Relaxed structures: SnSi3

Hydrostatic pressure was applied to SnSi3. The atoms and the lattice relaxed at each pressure.

SnSi3 (P3m1), at 1 GPa, relaxed in PBEsol (GPAW):
{"group": "P3m1", "cell": {"a": 3.997, "c": 6.644}, "sites": [["Si", "1a", 0, 0, 0.9552], ["Si", "1c", "2/3", "1/3", 0.0623], ["Si", "1c", "2/3", "1/3", 0.4162], ["Sn", "1a", 0, 0, 0.5663]]}

SnSi3 (P3m1), at 2 GPa, relaxed in PBEsol (GPAW):
{"group": "P3m1", "cell": {"a": 3.98, "c": 6.619}, "sites": [["Si", "1a", 0, 0, 0.9553], ["Si", "1c", "2/3", "1/3", 0.0621], ["Si", "1c", "2/3", "1/3", 0.4159], ["Sn", "1a", 0, 0, 0.5667]]}

SnSi3 (P3m1), at 3 GPa, relaxed in PBEsol (GPAW):
{"group": "P3m1", "cell": {"a": 3.964, "c": 6.596}, "sites": [["Si", "1a", 0, 0, 0.9554], ["Si", "1c", "2/3", "1/3", 0.0618], ["Si", "1c", "2/3", "1/3", 0.4157], ["Sn", "1a", 0, 0, 0.5671]]}
